Ta3W3Al2C4 (P-3m1)

This crystal was built from Ti3W3Al2C4 (P-3m1; itself made from Ta3AlC2 by substitution) by replacing Ti by Ta.

Structure relaxed by PBE in our DFT code. Relaxed separately: the machine-learned potential PET-OMat-S.

Computing times, on virtual CPUs of a shared Intel Xeon (Granite Rapids) server
Method | k-points | One run
PBE (our DFT code) | 12×12×2 | 53 s on 1 CPU
LAK (VASP) | 12×12×2 | not given
PET-OMat-S | n/a | under 1 s on 1 CPU
One run is the wall time to compute the 12-atom cell from scratch, at fixed geometry with those k-points, plus any analysis of its bands, orbitals and charges, which differs between methods.

The density of states is a broadened average over interpolated bands, and can be 20% or more from the value at the Fermi level itself. The formation energy's elemental references include diamond-cubic C.

The crystal is trigonal (P-3m1). Its primitive cell in POSCAR format:
Ta3W3Al2C4
1.0
1.5389 0 2.6654
-3.0777 0 0
0 -18.947 0
C Al Ta W
4 2 3 3
Direct
0.6667 0.3333 0.4299
0.6667 0.3333 0.0675
0.3333 0.6667 0.5701
0.3333 0.6667 0.9325
0 0 0.2533
0 0 0.7467
0.3333 0.6667 0.1333
0.6667 0.3333 0.8667
0 0 0.5
0.6667 0.3333 0.6323
0.3333 0.6667 0.3677
0 0 0

Property | PBE | PET-OMat-S
Formation energy (eV/atom) | −0.271 | −0.269
Volume per atom (Å³) | 12.95 | 12.99
Bulk modulus (GPa) | n/a | 223
Density of states within 0.4 eV of E_F (states/eV per atom) | 0.46 | n/a
Highest phonon at Γ (cm⁻¹) | 690 | 688

It has no band gap in PBE, and the states at the Fermi level are mainly W d and Ta d.

At 0 K, PBE finds no imaginary vibration at the zone centre.